Relaxed structures: IrCo6

In IrCo6, every Co atom was replaced by Ni, Cu or Ru. Each began in the structure of IrCo6, and the atoms and the lattice relaxed within its symmetry.

IrCo6 (R-3m), spin-polarized, relaxed in PBEsol:
{"group": "R-3m", "cell": {"a": 2.536, "c": 42.194}, "sites": [["Co", "6c", 0, 0, 0.1435], ["Co", "6c", 0, 0, 0.2826], ["Co", "6c", 0, 0, 0.4301], ["Ir", "3a", 0, 0, 0]]}

IrNi6 (R-3m), spin-polarized, relaxed in PBEsol:
{"group": "R-3m", "cell": {"a": 2.538, "c": 42.07}, "sites": [["Ir", "3a", 0, 0, 0], ["Ni", "6c", 0, 0, 0.1434], ["Ni", "6c", 0, 0, 0.2831], ["Ni", "6c", 0, 0, 0.4303]]}

IrCu6 (R-3m), relaxed in PBEsol:
{"group": "R-3m", "cell": {"a": 2.587, "c": 43.229}, "sites": [["Cu", "6c", 0, 0, 0.1433], ["Cu", "6c", 0, 0, 0.2832], ["Cu", "6c", 0, 0, 0.43], ["Ir", "3a", 0, 0, 0]]}

IrRu6 (R-3m), relaxed in PBEsol:
{"group": "R-3m", "cell": {"a": 2.67, "c": 45.814}, "sites": [["Ir", "3a", 0, 0, 0], ["Ru", "6c", 0, 0, 0.1429], ["Ru", "6c", 0, 0, 0.2849], ["Ru", "6c", 0, 0, 0.4287]]}

IrRu6 (R-3m), held on the lattice of IrCo6, relaxed in r2SCAN:
{"group": "R-3m", "cell": {"a": 2.562, "c": 42.879}, "sites": [["Ir", "3a", 0, 0, 0], ["Ru", "6c", 0, 0, 0.143], ["Ru", "6c", 0, 0, 0.2849], ["Ru", "6c", 0, 0, 0.4289]]}

IrRu6 (R-3m), held on the lattice of IrCo6, relaxed in PBEsol:
{"group": "R-3m", "cell": {"a": 2.536, "c": 42.194}, "sites": [["Ir", "3a", 0, 0, 0], ["Ru", "6c", 0, 0, 0.143], ["Ru", "6c", 0, 0, 0.2848], ["Ru", "6c", 0, 0, 0.4289]]}
